Relaxed structures: InGa2AlSb4

Biaxial strain was applied to InGa2AlSb4 in the (100) plane. Positive strain is tensile. Indices refer to the conventional cell of the ordered crystal (Amm2). On the tetragonal axes of the simpler crystal in which Al and In aren't told apart, (100) is of the type {100}. The atoms and the rest of the lattice relaxed, so that the only stress is the imposed one.

InGa2AlSb4 (Amm2), relaxed in MS-B86bl (VASP):
{"group": "Amm2", "cell": {"a": 4.435, "b": 8.895, "c": 12.549}, "sites": [["Al", "2a", 0, 0, 0.4994], ["Ga", "4e", 0.5, 0.2483, 0.7491], ["In", "2a", 0, 0, 0.0009], ["Sb", "2b", 0.5, 0, 0.1349], ["Sb", "2b", 0.5, 0, 0.625], ["Sb", "4d", 0, 0.2437, 0.3708]]}

InGa2AlSb4 (Amm2), -1% biaxial strain in the (100) plane, relaxed in r2SCAN (our DFT code):
{"group": "Amm2", "cell": {"a": 4.447, "b": 8.747, "c": 12.387}, "sites": [["Al", "2a", 0, 0, 0.5009], ["Ga", "4e", 0.5, 0.2494, 0.7507], ["In", "2a", 0, 0, 0], ["Sb", "2b", 0.5, 0, 0.1332], ["Sb", "2b", 0.5, 0, 0.6249], ["Sb", "4d", 0, 0.2417, 0.3698]]}

InGa2AlSb4 (Amm2), -1% biaxial strain in the (100) plane, relaxed in PBEsol (our DFT code):
{"group": "Amm2", "cell": {"a": 4.436, "b": 8.707, "c": 12.331}, "sites": [["Al", "2a", 0, 0, 0.5012], ["Ga", "4e", 0.5, 0.2491, 0.7508], ["In", "2a", 0, 0, 0.0001], ["Sb", "2b", 0.5, 0, 0.1331], ["Sb", "2b", 0.5, 0, 0.6249], ["Sb", "4d", 0, 0.2417, 0.3696]]}

InGa2AlSb4 (Amm2), -1% biaxial strain in the (100) plane, relaxed in MS-B86bl (VASP):
{"group": "Amm2", "cell": {"a": 4.466, "b": 8.804, "c": 12.441}, "sites": [["Al", "2a", 0, 0, 0.5018], ["Ga", "4e", 0.5, 0.2499, 0.2499], ["In", "2a", 0, 0, 0.9997], ["Sb", "2b", 0.5, 0, 0.1326], ["Sb", "2b", 0.5, 0, 0.626], ["Sb", "4d", 0, 0.2417, 0.3701]]}

InGa2AlSb4 (Amm2), -1% biaxial strain in the (100) plane, relaxed in HSE06 (VASP):
{"group": "Amm2", "cell": {"a": 4.444, "b": 8.746, "c": 12.389}, "sites": [["Al", "2a", 0, 0, 0.5008], ["Ga", "4e", 0.5, 0.2496, 0.7506], ["In", "2a", 0, 0, 0], ["Sb", "2b", 0.5, 0, 0.1327], ["Sb", "2b", 0.5, 0, 0.625], ["Sb", "4d", 0, 0.242, 0.3702]]}

InGa2AlSb4 (Amm2), -2% biaxial strain in the (100) plane, relaxed in r2SCAN (our DFT code):
{"group": "Amm2", "cell": {"a": 4.478, "b": 8.658, "c": 12.262}, "sites": [["Al", "2a", 0, 0, 0.5013], ["Ga", "4e", 0.5, 0.2488, 0.7513], ["In", "2a", 0, 0, 0.0012], ["Sb", "2b", 0.5, 0, 0.1329], ["Sb", "2b", 0.5, 0, 0.624], ["Sb", "4d", 0, 0.2418, 0.369]]}

InGa2AlSb4 (Amm2), -2% biaxial strain in the (100) plane, relaxed in PBEsol (our DFT code):
{"group": "Amm2", "cell": {"a": 4.47, "b": 8.62, "c": 12.206}, "sites": [["Al", "2a", 0, 0, 0.5017], ["Ga", "4e", 0.5, 0.2486, 0.7515], ["In", "2a", 0, 0, 0.0013], ["Sb", "2b", 0.5, 0, 0.1327], ["Sb", "2b", 0.5, 0, 0.6239], ["Sb", "4d", 0, 0.2418, 0.3687]]}

InGa2AlSb4 (Amm2), -2% biaxial strain in the (100) plane, relaxed in MS-B86bl (VASP):
{"group": "Amm2", "cell": {"a": 4.496, "b": 8.715, "c": 12.315}, "sites": [["Al", "2a", 0, 0, 0.5009], ["Ga", "4e", 0.5, 0.2475, 0.7507], ["In", "2a", 0, 0, 0.0019], ["Sb", "2b", 0.5, 0, 0.1336], ["Sb", "2b", 0.5, 0, 0.6238], ["Sb", "4d", 0, 0.2431, 0.3692]]}

InGa2AlSb4 (Amm2), -2% biaxial strain in the (100) plane, relaxed in HSE06 (VASP):
{"group": "Amm2", "cell": {"a": 4.469, "b": 8.658, "c": 12.264}, "sites": [["Al", "2a", 0, 0, 0.5012], ["Ga", "4e", 0.5, 0.2491, 0.7512], ["In", "2a", 0, 0, 0.001], ["Sb", "2b", 0.5, 0, 0.1325], ["Sb", "2b", 0.5, 0, 0.6241], ["Sb", "4d", 0, 0.242, 0.3694]]}

InGa2AlSb4 (Amm2), -3% biaxial strain in the (100) plane, relaxed in r2SCAN (our DFT code):
{"group": "Amm2", "cell": {"a": 4.512, "b": 8.57, "c": 12.137}, "sites": [["Al", "2a", 0, 0, 0.5017], ["Ga", "4e", 0.5, 0.2481, 0.752], ["In", "2a", 0, 0, 0.0026], ["Sb", "2b", 0.5, 0, 0.1326], ["Sb", "2b", 0.5, 0, 0.6228], ["Sb", "4d", 0, 0.2421, 0.3681]]}

InGa2AlSb4 (Amm2), -3% biaxial strain in the (100) plane, relaxed in PBEsol (our DFT code):
{"group": "Amm2", "cell": {"a": 4.508, "b": 8.532, "c": 12.082}, "sites": [["Al", "2a", 0, 0, 0.5021], ["Ga", "4e", 0.5, 0.2478, 0.7523], ["In", "2a", 0, 0, 0.0028], ["Sb", "2b", 0.5, 0, 0.1324], ["Sb", "2b", 0.5, 0, 0.6226], ["Sb", "4d", 0, 0.2421, 0.3677]]}

InGa2AlSb4 (Amm2), -3% biaxial strain in the (100) plane, relaxed in MS-B86bl (VASP):
{"group": "Amm2", "cell": {"a": 4.537, "b": 8.626, "c": 12.189}, "sites": [["Al", "2a", 0, 0, 0.5027], ["Ga", "4e", 0.5, 0.2485, 0.7518], ["In", "2a", 0, 0, 0.0017], ["Sb", "2b", 0.5, 0, 0.1318], ["Sb", "2b", 0.5, 0, 0.6239], ["Sb", "4d", 0, 0.2419, 0.3682]]}

InGa2AlSb4 (Amm2), -3% biaxial strain in the (100) plane, relaxed in HSE06 (VASP):
{"group": "Amm2", "cell": {"a": 4.505, "b": 8.57, "c": 12.139}, "sites": [["Al", "2a", 0, 0, 0.5018], ["Ga", "4e", 0.5, 0.2487, 0.7518], ["In", "2a", 0, 0, 0.0021], ["Sb", "2b", 0.5, 0, 0.1319], ["Sb", "2b", 0.5, 0, 0.6233], ["Sb", "4d", 0, 0.2421, 0.3686]]}

InGa2AlSb4 (Amm2), -3% biaxial strain in the (100) plane, relaxed in LDA (CP2K):
{"group": "Amm2", "cell": {"a": 4.465, "b": 8.458, "c": 11.978}, "sites": [["Al", "2a", 0, 0, 0.5019], ["Ga", "4e", 0.5, 0.2478, 0.7523], ["In", "2a", 0, 0, 0.0028], ["Sb", "2b", 0.5, 0, 0.1324], ["Sb", "2b", 0.5, 0, 0.6225], ["Sb", "4d", 0, 0.2419, 0.3679]]}

InGa2AlSb4 (Amm2), -3% biaxial strain in the (100) plane, other dimensions held, relaxed in r2SCAN (our DFT code):
{"group": "Amm2", "cell": {"a": 4.42, "b": 8.57, "c": 12.137}, "sites": [["Al", "2a", 0, 0, 0.5014], ["Ga", "4e", 0.5, 0.2484, 0.7513], ["In", "2a", 0, 0, 0.001], ["Sb", "2b", 0.5, 0, 0.1332], ["Sb", "2b", 0.5, 0, 0.6239], ["Sb", "4d", 0, 0.2416, 0.3689]]}

InGa2AlSb4 (Amm2), -3% biaxial strain in the (100) plane, other dimensions held, relaxed in PBEsol (our DFT code):
{"group": "Amm2", "cell": {"a": 4.405, "b": 8.532, "c": 12.082}, "sites": [["Al", "2a", 0, 0, 0.5017], ["Ga", "4e", 0.5, 0.2481, 0.7514], ["In", "2a", 0, 0, 0.0011], ["Sb", "2b", 0.5, 0, 0.1332], ["Sb", "2b", 0.5, 0, 0.6239], ["Sb", "4d", 0, 0.2416, 0.3686]]}

InGa2AlSb4 (Amm2), -3% biaxial strain in the (100) plane, other dimensions held, relaxed in MS-B86bl (VASP):
{"group": "Amm2", "cell": {"a": 4.432, "b": 8.626, "c": 12.189}, "sites": [["Al", "2a", 0, 0, 0.4983], ["Ga", "4e", 0.5, 0.2445, 0.7507], ["In", "2a", 0, 0, 0.0044], ["Sb", "2b", 0.5, 0, 0.1365], ["Sb", "2b", 0.5, 0, 0.6213], ["Sb", "4d", 0, 0.2456, 0.369]]}

InGa2AlSb4 (Amm2), -3% biaxial strain in the (100) plane, other dimensions held, relaxed in HSE06 (VASP):
{"group": "Amm2", "cell": {"a": 4.414, "b": 8.57, "c": 12.139}, "sites": [["Al", "2a", 0, 0, 0.5014], ["Ga", "4e", 0.5, 0.2487, 0.7512], ["In", "2a", 0, 0, 0.0008], ["Sb", "2b", 0.5, 0, 0.1327], ["Sb", "2b", 0.5, 0, 0.6241], ["Sb", "4d", 0, 0.2418, 0.3692]]}
